Triclinic NaGdSi2O6 from first principles

The starting structure is that of NaTbSi2O6 (P-1), with Tb replaced by Gd.

Method
VASP relaxed the atoms and the lattice in PBE+U, with PBE PAW potentials (O, Na_pv, Si, Gd), a 520 eV cutoff, Gaussian smearing of 0.05 eV, U = 6 eV on Gd f and 4×3×3 k-points along the computed cell's own vectors. The spins are collinear and spin–orbit coupling is left out, so no moment has an orbital part. An atom's moment is the part within a sphere round it, so the atoms' moments needn't add up to the cell's. In a test, a search of spin orders like the one below ended with antiparallel spins for three in four known antiferromagnets, and with parallel ones for seven in eight ferromagnets.

Computing times, on virtual CPUs of a shared Intel Xeon server
Method | k-points | Work | Runs | Total CPU time
PBE+U (VASP) | 4×3×3 | 1 cell of 30 atoms, relaxed | 4 | 7.7 h
A total includes any relaxation, mostly from another method's geometry, and further runs for band edges, spin states, other properties or references, whose cells and meshes can differ.

The PBE+U formation energy is against the pure elements, each relaxed by the same method. It includes the fitted corrections of Wang et al. (2021) that the Materials Project uses: −0.687 eV for each O. In a test on known compounds, such values lay typically 0.05 eV per atom from measured enthalpies, and over 0.18 in one case of ten. It doesn't show whether the crystal is stable against other compounds.

Results
Net spin moment of the 30-atom cell: PBE+U gives 21.00 μB
Formation energy: PBE+U gives −3.315 eV/atom
Volume: PBE+U gives 14.86 Å³ per atom

In PBE+U the state given has parallel spins, and a gap at the computed k-points. Its spins started with sizes of 7 μB on Gd. The crystal was first relaxed from a start with parallel spins, and two other patterns of signs were then tried at that geometry. The first state is the one given. The nearest other had antiparallel spins that don't cancel, with a net moment of 7.00 μB for this cell, and lay within 1 meV per atom of Gd of it, above or below. So small a difference leaves the true order open. The relaxation kept the symmetry of the atoms and their starting spins. Any distortions of under 0.02 Å were then averaged out.

Structure
The crystal is triclinic (P-1). Its 30-atom cell in POSCAR format:
NaGdSi2O6
1.0
5.572 0.0112 0.0034
-1.6465 9.3823 0.0005
-1.2114 -4.8188 8.521
O Na Si Gd
18 3 6 3
Direct
0.5067 0.7222 0.1584
0.4933 0.2778 0.8416
0.9804 0.6782 0.1614
0.0196 0.3218 0.8386
0.9008 0.9662 0.2116
0.0992 0.0338 0.7884
0.0343 0.7579 0.5161
0.9657 0.2421 0.4839
0.6996 0.9477 0.5541
0.3004 0.0523 0.4459
0.739 0.7847 0.7129
0.261 0.2153 0.2871
0.3114 0.6114 0.7254
0.6886 0.3886 0.2746
0.7057 0.477 0.6474
0.2943 0.523 0.3526
0.7553 0.7194 0.937
0.2447 0.2806 0.063
0 0 0
0.1736 0.6003 0.9348
0.8264 0.3997 0.0652
0.7759 0.7648 0.1238
0.2241 0.2352 0.8762
0.8923 0.8807 0.6335
0.1077 0.1193 0.3665
0.6095 0.6399 0.7502
0.3905 0.3601 0.2498
0 0.5 0.5
0.3196 0.7778 0.3625
0.6804 0.2222 0.6375

Spin moments in μB, in the same order of atoms:
PBE+U: −0.01 −0.01 −0.01 −0.01 0.00 0.00 −0.01 −0.01 −0.01 −0.01 0.00 0.00 −0.01 −0.01 −0.01 −0.01 0.00 0.00 0.00 0.00 0.00 0.00 0.00 0.00 0.00 0.00 0.00 6.84 6.84 6.84